Relaxed structures: Sr2InAs2

Films of Sr2InAs2 with (100) faces were cut to different thicknesses. Each has the bulk's composition, and bare surfaces. Indices refer to the conventional cell of the ordered crystal (Cmc21). The in-plane lattice was held at the bulk's, and all atoms relaxed.

The (100) surface of Sr2InAs2 (Cmc21), 4.3 Å film, relaxed in PBEsol:
20
Lattice="16.4997 0 0 0 8.3807 0 0 0 15.1552" pbc="T T F"
Sr 8.25 3.913 5.909
Sr 8.25 8.103 5.909
As 10.514 1.818 6.289
As 5.986 6.008 6.289
In 15.772 1.818 6.629
In 0.728 6.008 6.629
As 6.532 1.818 7.526
As 9.968 6.008 7.526
As 1.721 1.818 7.634
Sr 4.125 3.913 7.578
Sr 12.374 3.913 7.578
As 14.779 6.008 7.634
Sr 4.125 8.103 7.578
Sr 12.374 8.103 7.578
In 8.983 1.818 8.526
In 7.516 6.008 8.526
As 14.237 1.818 8.862
As 2.263 6.008 8.862
Sr 0 3.913 9.247
Sr 0 8.103 9.247

The (100) surface of Sr2InAs2 (Cmc21), 6.5 Å film, relaxed in PBEsol:
30
Lattice="16.4997 0 0 0 8.3807 0 0 0 17.3086" pbc="T T F"
In 1.41 1.519 6.335
As 10.686 1.684 6.282
In 15.09 5.709 6.335
As 5.813 5.874 6.282
Sr 4.755 3.025 6.542
Sr 8.656 3.981 6.532
Sr 11.745 7.215 6.542
Sr 7.843 8.171 6.532
As 15.518 3.044 7.341
As 0.981 7.234 7.341
Sr 15.242 0.32 8.653
In 9.775 1.345 8.656
As 2.981 2.07 8.654
As 7.088 2.093 8.655
Sr 12.658 3.315 8.655
Sr 1.258 4.511 8.653
In 6.724 5.535 8.656
As 9.411 6.284 8.655
As 13.519 6.26 8.654
Sr 3.841 7.506 8.655
As 15.519 3.044 9.966
As 0.981 7.234 9.966
Sr 4.754 3.025 10.766
Sr 8.656 3.98 10.779
Sr 11.746 7.215 10.766
Sr 7.844 8.171 10.779
In 1.409 1.519 10.972
As 10.686 1.684 11.029
In 15.091 5.709 10.972
As 5.813 5.874 11.029

The (100) surface of Sr2InAs2 (Cmc21), 8.6 Å film, relaxed in PBEsol:
40
Lattice="16.4997 0 0 0 8.3807 0 0 0 19.462" pbc="T T F"
As 10.663 1.761 5.937
As 5.837 5.951 5.937
Sr 7.803 0.015 6.132
Sr 8.696 4.205 6.132
In 1.451 1.251 6.275
In 15.049 5.442 6.275
As 15.566 2.517 6.92
Sr 4.435 3.348 6.872
As 0.934 6.707 6.92
Sr 12.065 7.538 6.872
Sr 12.916 3.226 8.078
Sr 3.584 7.416 8.078
As 7.144 2.484 8.202
As 9.356 6.675 8.202
In 9.712 1.517 8.313
In 6.788 5.707 8.313
Sr 15.845 0.09 8.882
Sr 0.655 4.28 8.882
As 2.838 1.967 9.028
As 13.662 6.158 9.028
As 11.088 1.966 10.435
As 5.412 6.157 10.435
Sr 7.596 0.087 10.579
Sr 8.904 4.277 10.579
In 1.461 1.519 11.15
In 15.039 5.709 11.15
As 15.394 2.488 11.261
As 1.106 6.679 11.261
Sr 4.665 3.226 11.385
Sr 11.835 7.416 11.385
As 7.315 2.514 12.542
As 9.185 6.704 12.542
Sr 12.685 3.35 12.59
Sr 3.815 7.54 12.59
In 9.701 1.25 13.187
In 6.799 5.44 13.187
Sr 16.053 0.018 13.331
Sr 0.447 4.208 13.331
As 2.412 1.763 13.525
As 14.087 5.953 13.525
